Relaxed structures: Pt2AuSn4

Films of Pt2AuSn4 were cut with (0001) or (10-11) faces. Each has the bulk's composition, and bare surfaces. Indices refer to the conventional cell of the ordered crystal (R-3m). The in-plane lattice was held at the bulk's, and all atoms relaxed.

The (0001) surface of Pt2AuSn4 (R-3m), 9.2 Å film, relaxed in r2SCAN:
7
Lattice="4.398 0 0 -2.199 3.8088 0 0 0 20.3115" pbc="T T F"
Sn 0 0 6.494
Pt 2.199 1.27 7.422
Sn 0 2.539 8.65
Au 2.199 1.27 10.156
Sn 0 0 11.662
Pt 2.199 1.27 12.889
Sn 0 2.539 13.818

The (0001) surface of Pt2AuSn4 (R-3m), 9.2 Å film, relaxed in PBEsol:
7
Lattice="4.3773 0 0 -2.1886 3.7908 0 0 0 20.3115" pbc="T T F"
Sn 0 0 6.537
Pt 2.189 1.264 7.441
Sn 0 2.527 8.697
Au 2.189 1.264 10.156
Sn 0 0 11.615
Pt 2.189 1.264 12.87
Sn 0 2.527 13.774

The (10-11) surface of Pt2AuSn4 (R-3m), 11.3 Å film, relaxed in r2SCAN:
21
Lattice="4.398 0 0 -2.199 9.3013 0 0 0 23.4024" pbc="T T F"
Sn 0 1.793 6.801
Sn 2.199 5.858 7.024
Pt 2.199 3.186 7.741
Au 2.199 0.454 8.177
Pt 0 6.98 8.279
Sn 0 4.336 8.713
Sn 2.199 8.406 9.25
Sn 2.199 2.325 10.349
Sn 0 6.499 10.906
Pt 0 3.785 11.415
Au 0 1.038 11.701
Pt 2.199 7.591 11.988
Sn 2.199 4.877 12.496
Sn 0 9.051 13.053
Sn 0 2.97 14.152
Sn 2.199 7.041 14.689
Pt 2.199 4.397 15.123
Au 2.199 1.621 15.226
Pt 0 8.19 15.661
Sn 0 5.518 16.378
Sn 0 0.282 16.601

The (10-11) surface of Pt2AuSn4 (R-3m), 11.3 Å film, relaxed in PBEsol:
21
Lattice="4.3773 0 0 -2.1886 9.2548 0 0 0 23.4024" pbc="T T F"
Sn 0 1.782 6.822
Sn 2.189 5.861 7.062
Pt 2.189 3.186 7.733
Au 2.189 0.466 8.167
Pt 0 6.976 8.291
Sn 0 4.328 8.726
Sn 2.189 8.405 9.288
Sn 2.189 2.304 10.339
Sn 0 6.474 10.911
Pt 0 3.756 11.402
Au 0 1.032 11.701
Pt 2.189 7.563 12
Sn 2.189 4.846 12.491
Sn 0 9.016 13.063
Sn 0 2.915 14.115
Sn 2.189 6.992 14.677
Pt 2.189 4.343 15.112
Au 2.189 1.599 15.235
Pt 0 8.133 15.67
Sn 0 5.459 16.341
Sn 0 0.282 16.58
